Relaxed structures: MoVSe2Te2

Sheets with different numbers of (001) layers were taken from layered MoVSe2Te2, stacked as in the bulk. Indices refer to the conventional cell of the ordered crystal (Pm). Each sheet stands free in vacuum, and its atoms and in-plane lattice relaxed.

MoVSe2Te2 (Pm), spin-polarized, relaxed in rVV10:
{"group": "Pm", "cell": {"a": 6.068, "b": 3.483, "c": 13.551, "beta": 90.47}, "sites": [["Mo", "1a", 0.6699, 0, 0.2637], ["Mo", "1b", 0.8298, 0.5, 0.7437], ["Se", "1a", 0.3301, 0, 0.3769], ["Se", "1a", 0.6611, 0, 0.861], ["Se", "1b", 0.1698, 0.5, 0.6298], ["Se", "1b", 0.8428, 0.5, 0.3801], ["Te", "1a", 0.3296, 0, 0.1272], ["Te", "1a", 0.6614, 0, 0.6052], ["Te", "1b", 0.1708, 0.5, 0.8801], ["Te", "1b", 0.8341, 0.5, 0.1251], ["V", "1a", 0.3332, 0, 0.7431], ["V", "1b", 0.1673, 0.5, 0.264]]}

A sheet of MoVSe2Te2 (Pm), 1 layer, spin-polarized, relaxed in r2SCAN+rVV10:
6
Lattice="5.9936 0 0 0 3.4266 0 0 0 16.454" pbc="T T F"
Te 1.956 0 6.546
Te 4.986 1.713 6.525
Mo 3.992 0 8.363
V 0.973 1.713 8.379
Se 1.954 0 9.896
Se 4.997 1.713 9.942

A sheet of MoVSe2Te2 (Pm), 1 layer, spin-polarized, relaxed in rVV10:
6
Lattice="6.0729 0 0 0 3.4784 0 0 0 16.454" pbc="T T F"
Te 1.981 0 6.517
Te 5.058 1.739 6.501
Mo 4.039 0 8.368
V 0.989 1.739 8.383
Se 1.969 0 9.916
Se 5.071 1.739 9.965

A sheet of MoVSe2Te2 (Pm), 2 layers, spin-polarized, relaxed in r2SCAN+rVV10:
12
Lattice="5.9959 0 0 0 3.4172 0 0 0 23.2268" pbc="T T F"
Te 1.951 0 6.543
Te 4.983 1.709 6.53
Mo 3.978 0 8.366
V 0.972 1.709 8.378
Se 1.94 0 9.891
Se 4.996 1.709 9.928
Te 3.911 0 13.026
Se 0.957 1.709 13.357
V 1.924 0 14.875
Mo 4.908 1.709 14.873
Se 3.892 0 16.439
Te 0.928 1.709 16.727

A sheet of MoVSe2Te2 (Pm), 2 layers, spin-polarized, relaxed in rVV10:
12
Lattice="6.0605 0 0 0 3.4707 0 0 0 23.2268" pbc="T T F"
Te 1.978 0 6.5
Te 5.048 1.735 6.494
Mo 4.02 0 8.361
V 0.994 1.735 8.369
Se 1.957 0 9.906
Se 5.065 1.735 9.941
Te 3.942 0 13.008
Se 0.967 1.735 13.343
V 1.937 0 14.883
Mo 4.957 1.735 14.886
Se 3.918 0 16.476
Te 0.937 1.735 16.765

A sheet of MoVSe2Te2 (Pm), 3 layers, spin-polarized, relaxed in r2SCAN+rVV10:
18
Lattice="5.9947 0 0 0 3.4253 0 0 0 30.0053" pbc="T T F"
Te 1.95 0 6.539
Te 4.981 1.713 6.525
Mo 3.978 0 8.36
V 0.972 1.713 8.372
Se 1.939 0 9.884
Se 4.995 1.713 9.92
Te 3.918 0 13.015
Se 0.958 1.713 13.341
V 1.93 0 14.857
Mo 4.907 1.713 14.861
Se 3.893 0 16.43
Te 0.938 1.713 16.692
Te 1.851 0 20.123
Te 4.872 1.713 20.093
Mo 3.884 0 21.94
V 0.86 1.713 21.953
Se 1.844 0 23.47
Se 4.888 1.713 23.516

A sheet of MoVSe2Te2 (Pm), 3 layers, spin-polarized, relaxed in rVV10:
18
Lattice="6.068 0 0 0 3.48 0 0 0 30.0053" pbc="T T F"
Te 1.976 0 6.501
Te 5.05 1.74 6.494
Mo 4.022 0 8.358
V 0.991 1.74 8.368
Se 1.956 0 9.9
Se 5.068 1.74 9.935
Te 3.951 0 12.997
Se 0.965 1.74 13.332
V 1.946 0 14.867
Mo 4.956 1.74 14.876
Se 3.921 0 16.467
Te 0.944 1.74 16.724
Te 1.881 0 20.099
Te 4.944 1.74 20.059
Mo 3.943 0 21.939
V 0.871 1.74 21.952
Se 1.865 0 23.482
Se 4.962 1.74 23.54
